Crystal record: ZrTiNb2N4 (R3m)

The starting structure is that of TiN (Fm-3m), with 1/2 of the Ti replaced by Nb and 1/4 of the Ti replaced by Zr in one ordered arrangement.

We optimised the atoms and lattice with plane-wave r2SCAN in VASP, keeping the symmetry. For comparison we relaxed it with PBEsol (Quantum ESPRESSO) and the machine-learned potential PET-OMat-S.

Computing times, on virtual CPUs of a shared Intel Xeon server
Method | k-points | One run
r2SCAN (VASP) | 13×13×13 | not given
PBEsol (Quantum ESPRESSO) | 13×13×13 | 3.7 min on 8 CPUs
MS2 (VASP) | 13×13×13 | not given
PET-OMat-S | n/a | under 1 s on 1 CPU
One run is the wall time to compute the 8-atom cell from scratch, at fixed geometry with those k-points, plus any analysis of its bands, orbitals and charges, which differs between methods.

A machine-learned potential finds that this structure, once disturbed, distorts and gains at least 18 meV per atom. The density of states is a broadened average over interpolated bands, and can be 20% or more from the value at the Fermi level itself.

The crystal is trigonal (R3m). Its primitive cell in extended XYZ format, in Å:
8
Lattice="-1.5625 2.7063 0 -1.5625 -2.7063 0 1.5625 0.9021 10.1806" pbc="T T T"
N -1.562 -0.902 1.217
N 0 0 3.764
N -1.562 0.902 6.33
N 0 1.804 9.029
Ti 0 0 0.077
Zr 0 0 7.663
Nb -1.562 0.902 2.481
Nb -1.562 -0.902 5.071

At 0 K, PET-OMat-S finds it unstable, with imaginary vibration in a supercell of 32 atoms (down to 205i cm⁻¹).

Property | Method and value
Formation energy (eV/atom) | r2SCAN gives −1.556, PBEsol gives −1.574, PET-OMat-S gives −1.348
Volume per atom (Å³) | r2SCAN gives 10.76, PBEsol gives 10.51, PET-OMat-S gives 10.97
Bulk modulus (GPa) | PET-OMat-S gives 260
Density of states at E_F (states/eV per atom) | r2SCAN gives 0.39, PBEsol gives 0.39

It has no band gap in r2SCAN, and the states at the Fermi level are mainly Nb d and Ti d.